Relaxed structures: Sc2InS4

One point defect at a time was put into Sc2InS4: S vacancy; In vacancy. The perfect cell has 28 atoms. Its lattice was held, and the atoms relaxed.

Sc2InS4 (I41/amd), relaxed in r2SCAN:
{"group": "I4_1/amd", "origin": 2, "cell": {"a": 7.647, "c": 10.814}, "sites": [["In", "4a", 0, 0.25, 0.875], ["S", "16h", 0, 0.0205, 0.2603], ["Sc", "8d", 0, 0, 0.5]]}

Sc2InS4 (I41/amd), relaxed in PBEsol:
{"group": "I4_1/amd", "origin": 2, "cell": {"a": 7.576, "c": 10.714}, "sites": [["In", "4a", 0, 0.25, 0.875], ["S", "16h", 0, 0.0209, 0.2605], ["Sc", "8d", 0, 0, 0.5]]}

Sc2InS4 (I41/amd), relaxed in r2SCAN+D3(BJ)-ATM:
{"group": "I4_1/amd", "origin": 2, "cell": {"a": 7.608, "c": 10.759}, "sites": [["In", "4a", 0, 0.25, 0.875], ["S", "16h", 0, 0.0196, 0.2599], ["Sc", "8d", 0, 0, 0.5]]}

A neutral S vacancy in Sc2InS4 (I41/amd), 28-atom cell, relaxed in r2SCAN:
27
Lattice="-5.4072 0 5.4072 -5.4072 0 -5.4072 0 -10.8145 0" pbc="T T T"
S -4.088 -6.624 -4.088
S -6.449 -4.281 -4.057
Sc -6.755 -6.886 -3.983
Sc -3.898 -3.96 -3.898
S -3.949 -1.356 -3.949
In -2.72 -8.111 -2.72
S -6.887 -6.982 -1.48
Sc -6.857 -9.459 -1.45
Sc -4.288 -1.221 -1.403
S -4.167 -9.488 -1.257
Sc -9.39 -6.886 -1.347
S -3.658 -3.669 -1.304
S -6.756 -1.246 -1.349
S -1.227 -6.744 -1.227
Sc -1.183 -4.226 -1.183
S -9.464 -4.281 -1.042
In -0.401 -0.471 -0.401
In -5.421 -5.243 -0.014
Sc -6.811 -1.221 1.12
S -4.29 -1.07 1.117
S -6.664 -9.488 1.24
S -1.437 -9.452 1.385
Sc -4.029 -9.386 1.378
S -3.894 -6.834 1.513
S -6.711 -3.669 1.75
In -2.891 -2.828 2.516
S -4.022 -9.452 3.971

A neutral S vacancy in Sc2InS4 (I41/amd), 28-atom cell, relaxed in PBEsol:
27
Lattice="-5.3572 0 5.3572 -5.3572 0 -5.3572 0 -10.7143 0" pbc="T T T"
S -4.071 -6.53 -4.071
S -6.452 -4.2 -4.055
Sc -6.684 -6.813 -3.953
Sc -3.9 -3.904 -3.9
S -3.919 -1.334 -3.919
In -2.698 -8.038 -2.698
Sc -6.767 -9.353 -1.41
S -6.798 -6.855 -1.44
Sc -4.216 -1.219 -1.382
Sc -9.31 -6.813 -1.327
S -3.698 -3.697 -1.332
S -6.674 -1.221 -1.317
S -4.133 -9.415 -1.215
S -1.206 -6.669 -1.206
Sc -1.214 -4.182 -1.214
S -9.412 -4.2 -1.095
In -0.417 -0.458 -0.417
In -5.339 -5.233 0.018
Sc -6.739 -1.219 1.141
S -6.572 -9.415 1.224
S -4.206 -1.137 1.151
S -1.406 -9.36 1.384
Sc -3.967 -9.325 1.39
S -3.86 -6.784 1.497
S -6.69 -3.697 1.659
In -2.799 -2.76 2.558
S -3.973 -9.36 3.952

A neutral S vacancy in Sc2InS4 (I41/amd), 28-atom cell, relaxed in r2SCAN+D3(BJ)-ATM:
27
Lattice="-5.3793 0 5.3793 -5.3793 0 -5.3793 0 -10.7587 0" pbc="T T T"
S -4.076 -6.577 -4.076
S -6.461 -4.226 -4.051
Sc -6.72 -6.847 -3.972
Sc -3.901 -3.925 -3.901
S -3.937 -1.336 -3.937
In -2.707 -8.066 -2.707
S -6.842 -6.917 -1.462
Sc -6.805 -9.407 -1.426
Sc -4.232 -1.221 -1.387
Sc -9.351 -6.847 -1.34
S -3.688 -3.692 -1.321
S -6.701 -1.239 -1.322
S -4.141 -9.441 -1.238
S -1.225 -6.692 -1.225
Sc -1.204 -4.179 -1.204
S -9.431 -4.226 -1.081
In -0.416 -0.471 -0.416
In -5.384 -5.246 -0.005
Sc -6.766 -1.221 1.147
S -4.23 -1.117 1.149
S -6.617 -9.441 1.239
Sc -3.993 -9.357 1.386
S -1.411 -9.409 1.378
S -3.883 -6.806 1.496
S -6.7 -3.692 1.691
In -2.823 -2.777 2.557
S -4.002 -9.409 3.968

A neutral In vacancy in Sc2InS4 (I41/amd), 28-atom cell, relaxed in r2SCAN:
{"group": "P-4m2", "cell": {"a": 7.647, "c": 10.814}, "sites": [["In", "1c", 0.5, 0.5, 0.5], ["In", "2g", 0, 0.5, 0.7563], ["S", "4j", 0, 0.2337, 0.6147], ["S", "4j", 0, 0.2686, 0.1379], ["S", "4k", 0.2319, 0.5, 0.3693], ["S", "4k", 0.2726, 0.5, 0.884], ["Sc", "4j", 0, 0.2473, 0.3683], ["Sc", "4k", 0.2325, 0.5, 0.126]]}

A neutral In vacancy in Sc2InS4 (I41/amd), 28-atom cell, relaxed in PBEsol:
{"group": "P-4m2", "cell": {"a": 7.576, "c": 10.714}, "sites": [["In", "1c", 0.5, 0.5, 0.5], ["In", "2g", 0, 0.5, 0.7563], ["S", "4j", 0, 0.2336, 0.6137], ["S", "4j", 0, 0.2668, 0.1367], ["S", "4k", 0.2308, 0.5, 0.3685], ["S", "4k", 0.2744, 0.5, 0.8841], ["Sc", "4j", 0, 0.2471, 0.3678], ["Sc", "4k", 0.2318, 0.5, 0.1258]]}

A neutral In vacancy in Sc2InS4 (I41/amd), 28-atom cell, relaxed in r2SCAN+D3(BJ)-ATM:
{"group": "P-4m2", "cell": {"a": 7.608, "c": 10.759}, "sites": [["In", "1c", 0.5, 0.5, 0.5], ["In", "2g", 0, 0.5, 0.7562], ["S", "4j", 0, 0.2344, 0.6144], ["S", "4j", 0, 0.2663, 0.1361], ["S", "4k", 0.2318, 0.5, 0.3689], ["S", "4k", 0.2728, 0.5, 0.8834], ["Sc", "4j", 0, 0.2471, 0.3675], ["Sc", "4k", 0.2321, 0.5, 0.1254]]}
